Relaxed structures: HfTi3Si4

Biaxial strain was applied to HfTi3Si4 in the (010) plane. Positive strain is tensile. Indices refer to the conventional cell of the ordered crystal (Pmmm). The atoms and the rest of the lattice relaxed, so that the only stress is the imposed one.

HfTi3Si4 (Pmmm), unstable to distortion according to a learned potential, relaxed in PBE (Quantum ESPRESSO):
{"group": "Pmmm", "cell": {"a": 3.697, "b": 4.365, "c": 7.644}, "sites": [["Hf", "1b", 0.5, 0, 0], ["Si", "2q", 0, 0, 0.2594], ["Si", "2t", 0.5, 0.5, 0.2551], ["Ti", "1d", 0.5, 0, 0.5], ["Ti", "1e", 0, 0.5, 0], ["Ti", "1g", 0, 0.5, 0.5]]}

HfTi3Si4 (Pmmm), +1.5% biaxial strain in the (010) plane, relaxed in PBE (Quantum ESPRESSO):
{"group": "Pmmm", "cell": {"a": 3.752, "b": 4.274, "c": 7.759}, "sites": [["Hf", "1b", 0.5, 0, 0], ["Si", "2q", 0, 0, 0.2586], ["Si", "2t", 0.5, 0.5, 0.2555], ["Ti", "1d", 0.5, 0, 0.5], ["Ti", "1e", 0, 0.5, 0], ["Ti", "1g", 0, 0.5, 0.5]]}

HfTi3Si4 (Pmmm), +3% biaxial strain in the (010) plane, relaxed in PBE (Quantum ESPRESSO):
{"group": "Pmmm", "cell": {"a": 3.808, "b": 4.155, "c": 7.873}, "sites": [["Hf", "1b", 0.5, 0, 0], ["Si", "2q", 0, 0, 0.2578], ["Si", "2t", 0.5, 0.5, 0.2558], ["Ti", "1d", 0.5, 0, 0.5], ["Ti", "1e", 0, 0.5, 0], ["Ti", "1g", 0, 0.5, 0.5]]}

HfTi3Si4 (Pmmm), +4.5% biaxial strain in the (010) plane, relaxed in PBE (Quantum ESPRESSO):
{"group": "Pmmm", "cell": {"a": 3.863, "b": 4.053, "c": 7.988}, "sites": [["Hf", "1b", 0.5, 0, 0], ["Si", "2q", 0, 0, 0.2571], ["Si", "2t", 0.5, 0.5, 0.2561], ["Ti", "1d", 0.5, 0, 0.5], ["Ti", "1e", 0, 0.5, 0], ["Ti", "1g", 0, 0.5, 0.5]]}

HfTi3Si4 (Pmmm), +4.5% biaxial strain in the (010) plane, other dimensions held, relaxed in PBE (Quantum ESPRESSO):
{"group": "Pmmm", "cell": {"a": 3.863, "b": 4.365, "c": 7.988}, "sites": [["Hf", "1b", 0.5, 0, 0], ["Si", "2q", 0, 0, 0.2581], ["Si", "2t", 0.5, 0.5, 0.2553], ["Ti", "1d", 0.5, 0, 0.5], ["Ti", "1e", 0, 0.5, 0], ["Ti", "1g", 0, 0.5, 0.5]]}
